Relaxed structures: GeSi5N8

A uniaxial stress strained GeSi5N8 along [010]. Positive strain is tensile. Indices refer to the conventional cell of the ordered crystal (Pm). On the hexagonal axes of the simpler crystal in which Si and Ge aren't told apart, [010] is of the type <0001>. The atoms and the rest of the lattice relaxed, so that the only stress is the imposed one.

GeSi5N8 (Pm), -1% uniaxial strain along [010], relaxed in PBE (VASP):
{"group": "Pm", "cell": {"a": 7.732, "b": 2.925, "c": 7.756, "beta": 119.8}, "sites": [["Ge", "1a", 0.2309, 0, 0.8263], ["N", "1a", 0.3344, 0, 0.3052], ["N", "1a", 0.3373, 0, 0.6604], ["N", "1a", 0.6994, 0, 0.0293], ["N", "1a", 0.9585, 0, 0.6591], ["N", "1b", 0.0299, 0.5, 0.3276], ["N", "1b", 0.3022, 0.5, 0.9833], ["N", "1b", 0.6663, 0.5, 0.3319], ["N", "1b", 0.672, 0.5, 0.7018], ["Si", "1a", 0.175, 0, 0.4044], ["Si", "1a", 0.5962, 0, 0.769], ["Si", "1b", 0.41, 0.5, 0.2384], ["Si", "1b", 0.7683, 0.5, 0.1744], ["Si", "1b", 0.8197, 0.5, 0.589]]}

GeSi5N8 (Pm), +1% uniaxial strain along [010], relaxed in PBE (VASP):
{"group": "Pm", "cell": {"a": 7.703, "b": 2.984, "c": 7.727, "beta": 119.78}, "sites": [["Ge", "1a", 0.23, 0, 0.8268], ["N", "1a", 0.3345, 0, 0.3032], ["N", "1a", 0.3373, 0, 0.6606], ["N", "1a", 0.7014, 0, 0.0311], ["N", "1a", 0.9563, 0, 0.6588], ["N", "1b", 0.0319, 0.5, 0.3278], ["N", "1b", 0.3, 0.5, 0.9813], ["N", "1b", 0.6663, 0.5, 0.3318], ["N", "1b", 0.6719, 0.5, 0.7035], ["Si", "1a", 0.175, 0, 0.4037], ["Si", "1a", 0.5972, 0, 0.7697], ["Si", "1b", 0.4091, 0.5, 0.2377], ["Si", "1b", 0.7694, 0.5, 0.1743], ["Si", "1b", 0.8198, 0.5, 0.5898]]}

GeSi5N8 (Pm), +2% uniaxial strain along [010], relaxed in PBE (VASP):
{"group": "Pm", "cell": {"a": 7.689, "b": 3.014, "c": 7.712, "beta": 119.76}, "sites": [["Ge", "1a", 0.2295, 0, 0.827], ["N", "1a", 0.3346, 0, 0.3023], ["N", "1a", 0.3373, 0, 0.6607], ["N", "1a", 0.7025, 0, 0.032], ["N", "1a", 0.9552, 0, 0.6587], ["N", "1b", 0.0329, 0.5, 0.3278], ["N", "1b", 0.2988, 0.5, 0.9803], ["N", "1b", 0.6663, 0.5, 0.3317], ["N", "1b", 0.6718, 0.5, 0.7043], ["Si", "1a", 0.1751, 0, 0.4033], ["Si", "1a", 0.5976, 0, 0.7702], ["Si", "1b", 0.4087, 0.5, 0.2373], ["Si", "1b", 0.77, 0.5, 0.1742], ["Si", "1b", 0.8198, 0.5, 0.5903]]}

GeSi5N8 (Pm), +2% uniaxial strain along [010], other dimensions held, relaxed in PBE (VASP):
{"group": "Pm", "cell": {"a": 7.718, "b": 3.014, "c": 7.741, "beta": 119.79}, "sites": [["Ge", "1a", 0.2292, 0, 0.8263], ["N", "1a", 0.3345, 0, 0.3019], ["N", "1a", 0.3374, 0, 0.6606], ["N", "1a", 0.7025, 0, 0.0323], ["N", "1a", 0.9549, 0, 0.6589], ["N", "1b", 0.033, 0.5, 0.328], ["N", "1b", 0.2991, 0.5, 0.98], ["N", "1b", 0.6663, 0.5, 0.3318], ["N", "1b", 0.6717, 0.5, 0.7044], ["Si", "1a", 0.1756, 0, 0.4034], ["Si", "1a", 0.5975, 0, 0.7706], ["Si", "1b", 0.4087, 0.5, 0.2367], ["Si", "1b", 0.7703, 0.5, 0.1748], ["Si", "1b", 0.8192, 0.5, 0.5903]]}
